Relaxed structures: HfTa2C3

In HfTa2C3, every Hf atom was replaced by Ti or Zr. Each began in the structure of HfTa2C3, and the atoms and the lattice relaxed within its symmetry.

HfTa2C3 (Immm), relaxed in LDA (VASP):
{"group": "Immm", "cell": {"a": 3.159, "b": 4.472, "c": 9.479}, "sites": [["C", "2d", 0, 0.5, 0], ["C", "4j", 0, 0.5, 0.3301], ["Hf", "2a", 0, 0, 0], ["Ta", "4i", 0, 0, 0.3347]]}

HfTa2C3 (Immm), relaxed in TM (VASP):
{"group": "Immm", "cell": {"a": 3.18, "b": 4.502, "c": 9.539}, "sites": [["C", "2d", 0, 0.5, 0], ["C", "4j", 0, 0.5, 0.3301], ["Hf", "2a", 0, 0, 0], ["Ta", "4i", 0, 0, 0.3348]]}

HfTa2C3 (Immm), relaxed in HSE06 (our DFT code):
{"group": "Immm", "cell": {"a": 3.186, "b": 4.501, "c": 9.558}, "sites": [["C", "2d", 0, 0.5, 0], ["C", "4j", 0, 0.5, 0.3297], ["Hf", "2a", 0, 0, 0], ["Ta", "4i", 0, 0, 0.3353]]}

HfTa2C3 (Immm), relaxed in WC (SIESTA):
{"group": "Immm", "cell": {"a": 3.18, "b": 4.502, "c": 9.542}, "sites": [["C", "2d", 0, 0.5, 0], ["C", "4j", 0, 0.5, 0.3297], ["Hf", "2a", 0, 0, 0], ["Ta", "4i", 0, 0, 0.3348]]}

TiTa2C3 (Immm), relaxed in TM (VASP):
{"group": "Immm", "cell": {"a": 3.12, "b": 4.411, "c": 9.355}, "sites": [["C", "2d", 0, 0.5, 0], ["C", "4j", 0, 0.5, 0.3359], ["Ta", "4i", 0, 0, 0.3348], ["Ti", "2a", 0, 0, 0]]}

TiTa2C3 (Immm), relaxed in HSE06 (our DFT code):
{"group": "Immm", "cell": {"a": 3.116, "b": 4.401, "c": 9.347}, "sites": [["C", "2d", 0, 0.5, 0], ["C", "4j", 0, 0.5, 0.3364], ["Ta", "4i", 0, 0, 0.3355], ["Ti", "2a", 0, 0, 0]]}

TiTa2C3 (Immm), relaxed in WC (SIESTA):
{"group": "Immm", "cell": {"a": 3.118, "b": 4.408, "c": 9.35}, "sites": [["C", "2d", 0, 0.5, 0], ["C", "4j", 0, 0.5, 0.3357], ["Ta", "4i", 0, 0, 0.3348], ["Ti", "2a", 0, 0, 0]]}

ZrTa2C3 (Immm), relaxed in LDA (VASP):
{"group": "Immm", "cell": {"a": 3.172, "b": 4.495, "c": 9.527}, "sites": [["C", "2d", 0, 0.5, 0], ["C", "4j", 0, 0.5, 0.3277], ["Ta", "4i", 0, 0, 0.3347], ["Zr", "2a", 0, 0, 0]]}

ZrTa2C3 (Immm), relaxed in TM (VASP):
{"group": "Immm", "cell": {"a": 3.194, "b": 4.528, "c": 9.592}, "sites": [["C", "2d", 0, 0.5, 0], ["C", "4j", 0, 0.5, 0.3275], ["Ta", "4i", 0, 0, 0.3347], ["Zr", "2a", 0, 0, 0]]}

ZrTa2C3 (Immm), relaxed in HSE06 (our DFT code):
{"group": "Immm", "cell": {"a": 3.195, "b": 4.518, "c": 9.592}, "sites": [["C", "2d", 0, 0.5, 0], ["C", "4j", 0, 0.5, 0.3279], ["Ta", "4i", 0, 0, 0.3352], ["Zr", "2a", 0, 0, 0]]}

ZrTa2C3 (Immm), relaxed in WC (SIESTA):
{"group": "Immm", "cell": {"a": 3.191, "b": 4.523, "c": 9.586}, "sites": [["C", "2d", 0, 0.5, 0], ["C", "4j", 0, 0.5, 0.3274], ["Ta", "4i", 0, 0, 0.3347], ["Zr", "2a", 0, 0, 0]]}

TiTa2C3 (Immm), held on the lattice of HfTa2C3, relaxed in r2SCAN (our DFT code):
{"group": "Immm", "cell": {"a": 3.191, "b": 4.518, "c": 9.571}, "sites": [["C", "2d", 0, 0.5, 0], ["C", "4j", 0, 0.5, 0.3343], ["Ta", "4i", 0, 0, 0.3356], ["Ti", "2a", 0, 0, 0]]}

TiTa2C3 (Immm), held on the lattice of HfTa2C3, relaxed in PBEsol (our DFT code):
{"group": "Immm", "cell": {"a": 3.173, "b": 4.492, "c": 9.52}, "sites": [["C", "2d", 0, 0.5, 0], ["C", "4j", 0, 0.5, 0.3348], ["Ta", "4i", 0, 0, 0.3352], ["Ti", "2a", 0, 0, 0]]}

TiTa2C3 (Immm), held on the lattice of HfTa2C3, relaxed in LDA (VASP):
{"group": "Immm", "cell": {"a": 3.159, "b": 4.472, "c": 9.479}, "sites": [["C", "2d", 0, 0.5, 0], ["C", "4j", 0, 0.5, 0.3351], ["Ta", "4i", 0, 0, 0.3352], ["Ti", "2a", 0, 0, 0]]}

TiTa2C3 (Immm), held on the lattice of HfTa2C3, relaxed in TM (VASP):
{"group": "Immm", "cell": {"a": 3.18, "b": 4.502, "c": 9.539}, "sites": [["C", "2d", 0, 0.5, 0], ["C", "4j", 0, 0.5, 0.3349], ["Ta", "4i", 0, 0, 0.3351], ["Ti", "2a", 0, 0, 0]]}

TiTa2C3 (Immm), held on the lattice of HfTa2C3, relaxed in HSE06 (our DFT code):
{"group": "Immm", "cell": {"a": 3.186, "b": 4.501, "c": 9.558}, "sites": [["C", "2d", 0, 0.5, 0], ["C", "4j", 0, 0.5, 0.3353], ["Ta", "4i", 0, 0, 0.3361], ["Ti", "2a", 0, 0, 0]]}

TiTa2C3 (Immm), held on the lattice of HfTa2C3, relaxed in WC (SIESTA):
{"group": "Immm", "cell": {"a": 3.18, "b": 4.502, "c": 9.542}, "sites": [["C", "2d", 0, 0.5, 0], ["C", "4j", 0, 0.5, 0.3346], ["Ta", "4i", 0, 0, 0.3353], ["Ti", "2a", 0, 0, 0]]}
